Relaxed structures: CaMoO4

In CaMoO4, a fraction x of the Ca atoms was replaced by Pb. Every composition used one cell of 12 atoms with 2 of these sites, and the atoms and the lattice relaxed.

CaMoO4 (I41/a), relaxed in mBEEF (VASP):
{"group": "I4_1/a", "origin": 2, "cell": {"a": 5.276, "c": 11.606}, "sites": [["Ca", "4a", 0, 0.25, 0.125], ["Mo", "4b", 0, 0.25, 0.625], ["O", "16f", 0.1439, 0.4921, 0.7077]]}

CaPbMo2O8 (I-4), relaxed in mBEEF (VASP):
{"group": "I-4", "cell": {"a": 5.386, "c": 11.934}, "sites": [["Ca", "2a", 0, 0, 0], ["Mo", "2b", 0, 0, 0.5], ["Mo", "2c", 0, 0.5, 0.25], ["O", "8g", 0.1303, 0.7393, 0.167], ["O", "8g", 0.1469, 0.2361, 0.5788], ["Pb", "2d", 0, 0.5, 0.75]]}

PbMoO4 (I41/a), relaxed in r2SCAN (VASP):
{"group": "I4_1/a", "origin": 2, "cell": {"a": 5.46, "c": 12.05}, "sites": [["Mo", "4a", 0, 0.25, 0.125], ["O", "16f", 0.1393, 0.4833, 0.2066], ["Pb", "4b", 0, 0.25, 0.625]]}

PbMoO4 (I41/a), relaxed in PBEsol (GPAW):
{"group": "I4_1/a", "origin": 2, "cell": {"a": 5.415, "c": 11.962}, "sites": [["Mo", "4b", 0, 0.25, 0.625], ["O", "16f", 0.1402, 0.4837, 0.7067], ["Pb", "4a", 0, 0.25, 0.125]]}

PbMoO4 (I41/a), relaxed in mBEEF (VASP):
{"group": "I4_1/a", "origin": 2, "cell": {"a": 5.486, "c": 12.256}, "sites": [["Mo", "4a", 0, 0.25, 0.125], ["O", "16f", 0.1341, 0.4834, 0.2045], ["Pb", "4b", 0, 0.25, 0.625]]}

PbMoO4 (I41/a), relaxed in HSE06 (VASP):
{"group": "I4_1/a", "origin": 2, "cell": {"a": 5.469, "c": 12.153}, "sites": [["Mo", "4b", 0, 0.25, 0.625], ["O", "16f", 0.1346, 0.4831, 0.7051], ["Pb", "4a", 0, 0.25, 0.125]]}
